Relaxed structures: RuIrAgCu

In RuIrAgCu, every Ru atom was replaced by Co, Mo or Pt. Each began in the structure of RuIrAgCu, and the atoms and the lattice relaxed within its symmetry.

CoIrAgCu (P3m1), held on the lattice of RuIrAgCu, spin-polarized, relaxed in PBE (VASP):
{"group": "P3m1", "cell": {"a": 2.74, "c": 8.996}, "sites": [["Ag", "1a", 0, 0, 0.4918], ["Co", "1a", 0, 0, 0.0016], ["Cu", "1b", "1/3", "2/3", 0.2301], ["Ir", "1b", "1/3", "2/3", 0.7765]]}
